Relaxed structures: Cr2Ti3Hf2N7

The amount of C in Cr2Ti3Hf2N7 was varied, by putting it in place of one N atom (site 2 of 7) in cells of 42 and 14 atoms. In each cell the atoms and the lattice relaxed.

Cr2Ti3Hf2N7 (R3m), spin-polarized, relaxed in PBEsol:
{"group": "R3m", "cell": {"a": 3.044, "c": 50.505}, "sites": [["Cr", "3a", 0, 0, 0.5725], ["Cr", "3a", 0, 0, 0.995], ["Hf", "3a", 0, 0, 0.4301], ["Hf", "3a", 0, 0, 0.7099], ["N", "3a", 0, 0, 0.0698], ["N", "3a", 0, 0, 0.2176], ["N", "3a", 0, 0, 0.3508], ["N", "3a", 0, 0, 0.5041], ["N", "3a", 0, 0, 0.6408], ["N", "3a", 0, 0, 0.7899], ["N", "3a", 0, 0, 0.9276], ["Ti", "3a", 0, 0, 0.147], ["Ti", "3a", 0, 0, 0.2842], ["Ti", "3a", 0, 0, 0.8609]]}

C substituting for N (site 2 of 7) in Cr2Ti3Hf2N7 (R3m), 4.76% C, spin-polarized, relaxed in PBEsol:
42
Lattice="4.5687 -2.6377 -0.0001 0.0002 -5.275 -0.0001 1.5233 -0.8795 -16.8663" pbc="T T T"
N 1.525 -4.397 -15.974
N 4.569 -4.395 -15.973
N 3.045 -1.759 -15.973
Hf 3.046 -5.275 -14.672
Hf 1.523 -2.638 -14.673
Hf 4.569 -2.638 -14.673
N 4.57 -6.155 -13.33
N 3.046 -3.517 -13.33
N 1.523 -0.879 -13.33
Hf 1.523 -4.396 -11.964
Hf 4.569 -4.396 -11.964
Hf 3.046 -1.759 -11.964
N 3.046 -5.275 -10.634
N 1.523 -2.638 -10.635
N 4.569 -2.638 -10.635
Ti 4.573 -6.157 -9.438
Ti 3.046 -3.513 -9.436
Ti 1.52 -0.881 -9.436
N 1.521 -4.395 -8.233
N 4.572 -4.395 -8.233
N 3.046 -1.762 -8.233
Ti 3.046 -5.275 -7.053
Ti 4.569 -7.912 -7.028
Ti 1.522 -2.638 -7.028
N 1.528 -6.152 -5.892
N 4.566 -6.153 -5.892
N 3.046 -3.522 -5.892
Cr 3.048 -7.03 -4.743
Cr 1.528 -4.399 -4.737
Cr 4.566 -4.4 -4.743
C 3.047 -5.276 -3.697
N 1.523 -2.638 -3.675
N 4.569 -2.638 -3.675
Ti 1.542 -6.141 -2.505
Ti 4.546 -6.141 -2.496
Ti 3.044 -3.54 -2.505
N 1.524 -4.397 -1.3
N 4.568 -4.396 -1.3
N 3.045 -1.758 -1.3
Cr 3.045 -5.275 -0.228
Cr 1.523 -2.638 -0.236
Cr 4.569 -2.638 -0.236

C substituting for N (site 2 of 7) in Cr2Ti3Hf2N7 (R3m), 14.3% C, spin-polarized, relaxed in PBEsol:
14
Lattice="-1.523 2.6378 0 1.523 2.6378 0 -1.523 -0.8793 -16.9453" pbc="T T T"
N -1.523 0.879 -16.025
Hf -1.523 2.638 -14.727
N 0 1.759 -13.381
Hf -1.523 0.879 -12.018
N -1.523 2.638 -10.69
Ti 0 1.759 -9.49
N 0 3.517 -8.292
Ti -1.523 2.638 -7.077
N 0 1.759 -5.976
Cr 0 3.517 -4.75
C -1.523 2.638 -3.722
Ti 0 1.759 -2.514
N 0 3.517 -1.275
Cr -1.523 2.638 -0.208
